Relaxed structures: In2AlN3

In In2AlN3, one Al atom in 4 was replaced by Ga or Hg. All runs used one cell of 24 atoms, in which the atoms and the lattice relaxed.

Ga substituting for Al in In2AlN3 (P3m1), 1 in 4, relaxed in PBEsol (VASP):
{"group": "P3m1", "cell": {"a": 6.77, "c": 8.375}, "sites": [["Al", "3d", 0.5001, 0.0002, 0.3362], ["Ga", "1a", 0, 0, 0.3364], ["In", "1b", "1/3", "2/3", 0.6554], ["In", "1c", "2/3", "1/3", 0.0129], ["In", "3d", 0.1672, 0.3345, 0.0107], ["In", "3d", 0.335, 0.1675, 0.6584], ["N", "1a", 0, 0, 0.5652], ["N", "1b", "1/3", "2/3", 0.9103], ["N", "1c", "2/3", "1/3", 0.2732], ["N", "3d", 0.1706, 0.3412, 0.2708], ["N", "3d", 0.3338, 0.1669, 0.9138], ["N", "3d", 0.5003, 0.0006, 0.559]]}

Hg substituting for Al in In2AlN3 (P3m1), 1 in 4, spin-polarized, relaxed in PBEsol (VASP):
{"group": "P3m1", "cell": {"a": 6.858, "c": 8.395}, "sites": [["Al", "3d", 0.0021, 0.501, 0.3352], ["Hg", "1a", 0, 0, 0.3256], ["In", "1b", "1/3", "2/3", 0.6483], ["In", "1c", "2/3", "1/3", 0.0176], ["In", "3d", 0.169, 0.338, 0.0074], ["In", "3d", 0.34, 0.17, 0.6615], ["N", "1a", 0, 0, 0.5949], ["N", "1b", "1/3", "2/3", 0.9023], ["N", "1c", "2/3", "1/3", 0.2757], ["N", "3d", 0.1883, 0.3766, 0.2632], ["N", "3d", 0.3363, 0.1682, 0.9186], ["N", "3d", 0.5012, 0.0024, 0.5593]]}
